Relaxed structures: SrVNiAs2

In SrVNiAs2, every V atom was replaced by Ti, Mn, Ta or W. Each began in the structure of SrVNiAs2, and the atoms and the lattice relaxed within its symmetry.

SrVNiAs2 (I-4m2), spin-polarized, relaxed in LDA (our DFT code):
{"group": "I-4m2", "cell": {"a": 3.893, "c": 12.046}, "sites": [["As", "4e", 0, 0, 0.3616], ["Ni", "2d", 0, 0.5, 0.75], ["Sr", "2a", 0, 0, 0], ["V", "2c", 0, 0.5, 0.25]]}

SrTiNiAs2 (I-4m2), relaxed in LDA (our DFT code):
{"group": "I-4m2", "cell": {"a": 3.907, "c": 12.381}, "sites": [["As", "4e", 0, 0, 0.3659], ["Ni", "2d", 0, 0.5, 0.75], ["Sr", "2a", 0, 0, 0], ["Ti", "2c", 0, 0.5, 0.25]]}

SrMnNiAs2 (I-4m2), spin-polarized, relaxed in PBEsol (VASP):
{"group": "I-4m2", "cell": {"a": 3.992, "c": 11.616}, "sites": [["As", "4e", 0, 0, 0.3609], ["Mn", "2c", 0, 0.5, 0.25], ["Ni", "2d", 0, 0.5, 0.75], ["Sr", "2a", 0, 0, 0]]}

SrMnNiAs2 (I-4m2), spin-polarized, relaxed in LDA (our DFT code) (doubtful):
{"group": "I-4m2", "cell": {"a": 3.814, "c": 11.885}, "sites": [["As", "4e", 0, 0, 0.3578], ["Mn", "2c", 0, 0.5, 0.25], ["Ni", "2d", 0, 0.5, 0.75], ["Sr", "2a", 0, 0, 0]]}

SrTaNiAs2 (I-4m2), relaxed in LDA (our DFT code):
{"group": "I-4m2", "cell": {"a": 3.892, "c": 12.828}, "sites": [["As", "4e", 0, 0, 0.3692], ["Ni", "2d", 0, 0.5, 0.75], ["Sr", "2a", 0, 0, 0], ["Ta", "2c", 0, 0.5, 0.25]]}

SrTaNiAs2 (I-4m2), relaxed in r2SCAN (our DFT code):
{"group": "I-4m2", "cell": {"a": 3.948, "c": 13.276}, "sites": [["As", "4e", 0, 0, 0.3661], ["Ni", "2d", 0, 0.5, 0.75], ["Sr", "2a", 0, 0, 0], ["Ta", "2c", 0, 0.5, 0.25]]}

SrWNiAs2 (I-4m2), relaxed in LDA (our DFT code):
{"group": "I-4m2", "cell": {"a": 3.916, "c": 12.372}, "sites": [["As", "4e", 0, 0, 0.3648], ["Ni", "2d", 0, 0.5, 0.75], ["Sr", "2a", 0, 0, 0], ["W", "2c", 0, 0.5, 0.25]]}

SrWNiAs2 (I-4m2), relaxed in r2SCAN (our DFT code):
{"group": "I-4m2", "cell": {"a": 3.971, "c": 12.785}, "sites": [["As", "4e", 0, 0, 0.3615], ["Ni", "2d", 0, 0.5, 0.75], ["Sr", "2a", 0, 0, 0], ["W", "2c", 0, 0.5, 0.25]]}

SrTiNiAs2 (I-4m2), held on the lattice of SrVNiAs2, relaxed in PBEsol (VASP):
{"group": "I-4m2", "cell": {"a": 3.941, "c": 12.217}, "sites": [["As", "4e", 0, 0, 0.3675], ["Ni", "2d", 0, 0.5, 0.75], ["Sr", "2a", 0, 0, 0], ["Ti", "2c", 0, 0.5, 0.25]]}

SrTiNiAs2 (I-4m2), held on the lattice of SrVNiAs2, relaxed in LDA (our DFT code):
{"group": "I-4m2", "cell": {"a": 3.893, "c": 12.046}, "sites": [["As", "4e", 0, 0, 0.3681], ["Ni", "2d", 0, 0.5, 0.75], ["Sr", "2a", 0, 0, 0], ["Ti", "2c", 0, 0.5, 0.25]]}

SrTiNiAs2 (I-4m2), held on the lattice of SrVNiAs2, relaxed in r2SCAN (our DFT code):
{"group": "I-4m2", "cell": {"a": 3.971, "c": 12.532}, "sites": [["As", "4e", 0, 0, 0.3645], ["Ni", "2d", 0, 0.5, 0.75], ["Sr", "2a", 0, 0, 0], ["Ti", "2c", 0, 0.5, 0.25]]}
